Relaxed structures: Sr3TiAl2O9

A uniaxial stress strained Sr3TiAl2O9 along [0001]. Positive strain is tensile. Indices refer to the conventional cell of the ordered crystal (P-3m1). On the cubic axes of the simpler crystal in which Al and Ti aren't told apart, [0001] is of the type <111>. The atoms and the rest of the lattice relaxed, so that the only stress is the imposed one.

Sr3TiAl2O9 (P-3m1), +1% uniaxial strain along [0001], relaxed in r2SCAN (VASP):
{"group": "P-3m1", "cell": {"a": 5.41, "c": 6.718}, "sites": [["Al", "2d", "1/3", "2/3", 0.8382], ["O", "3e", 0, 0.5, 0], ["O", "6i", 0.1693, 0.3386, 0.6701], ["Sr", "1a", 0, 0, 0], ["Sr", "2d", "1/3", "2/3", 0.3305], ["Ti", "1b", 0, 0, 0.5]]}

Sr3TiAl2O9 (P-3m1), +1% uniaxial strain along [0001], relaxed in PBEsol (VASP):
{"group": "P-3m1", "cell": {"a": 5.395, "c": 6.701}, "sites": [["Al", "2d", "1/3", "2/3", 0.838], ["O", "3e", 0, 0.5, 0], ["O", "6i", 0.1691, 0.3382, 0.6697], ["Sr", "1a", 0, 0, 0], ["Sr", "2d", "1/3", "2/3", 0.3306], ["Ti", "1b", 0, 0, 0.5]]}

Sr3TiAl2O9 (P-3m1), +2% uniaxial strain along [0001], relaxed in r2SCAN (VASP):
{"group": "P-3m1", "cell": {"a": 5.398, "c": 6.784}, "sites": [["Al", "2d", "1/3", "2/3", 0.8379], ["O", "3e", 0, 0.5, 0], ["O", "6i", 0.1693, 0.3385, 0.6701], ["Sr", "1a", 0, 0, 0], ["Sr", "2d", "1/3", "2/3", 0.3301], ["Ti", "1b", 0, 0, 0.5]]}

Sr3TiAl2O9 (P-3m1), +2% uniaxial strain along [0001], relaxed in PBEsol (VASP):
{"group": "P-3m1", "cell": {"a": 5.382, "c": 6.767}, "sites": [["Al", "2d", "1/3", "2/3", 0.8378], ["O", "3e", 0, 0.5, 0], ["O", "6i", 0.169, 0.3381, 0.6696], ["Sr", "1a", 0, 0, 0], ["Sr", "2d", "1/3", "2/3", 0.3301], ["Ti", "1b", 0, 0, 0.5]]}

Sr3TiAl2O9 (P-3m1), +3% uniaxial strain along [0001], relaxed in r2SCAN (VASP):
{"group": "P-3m1", "cell": {"a": 5.386, "c": 6.851}, "sites": [["Al", "2d", "1/3", "2/3", 0.8377], ["O", "3e", 0, 0.5, 0], ["O", "6i", 0.1692, 0.3384, 0.67], ["Sr", "1a", 0, 0, 0], ["Sr", "2d", "1/3", "2/3", 0.3296], ["Ti", "1b", 0, 0, 0.5]]}

Sr3TiAl2O9 (P-3m1), +3% uniaxial strain along [0001], relaxed in PBEsol (VASP):
{"group": "P-3m1", "cell": {"a": 5.369, "c": 6.833}, "sites": [["Al", "2d", "1/3", "2/3", 0.8375], ["O", "3e", 0, 0.5, 0], ["O", "6i", 0.169, 0.338, 0.6695], ["Sr", "1a", 0, 0, 0], ["Sr", "2d", "1/3", "2/3", 0.3297], ["Ti", "1b", 0, 0, 0.5]]}

Sr3TiAl2O9 (P-3m1), +3% uniaxial strain along [0001], other dimensions held, relaxed in r2SCAN (VASP):
{"group": "P-3m1", "cell": {"a": 5.423, "c": 6.851}, "sites": [["Al", "2d", "1/3", "2/3", 0.8376], ["O", "3e", 0, 0.5, 0], ["O", "6i", 0.1691, 0.3382, 0.6698], ["Sr", "1a", 0, 0, 0], ["Sr", "2d", "1/3", "2/3", 0.3297], ["Ti", "1b", 0, 0, 0.5]]}

Sr3TiAl2O9 (P-3m1), +3% uniaxial strain along [0001], other dimensions held, relaxed in PBEsol (VASP):
{"group": "P-3m1", "cell": {"a": 5.409, "c": 6.833}, "sites": [["Al", "2d", "1/3", "2/3", 0.8375], ["O", "3e", 0, 0.5, 0], ["O", "6i", 0.1689, 0.3377, 0.6694], ["Sr", "1a", 0, 0, 0], ["Sr", "2d", "1/3", "2/3", 0.3298], ["Ti", "1b", 0, 0, 0.5]]}
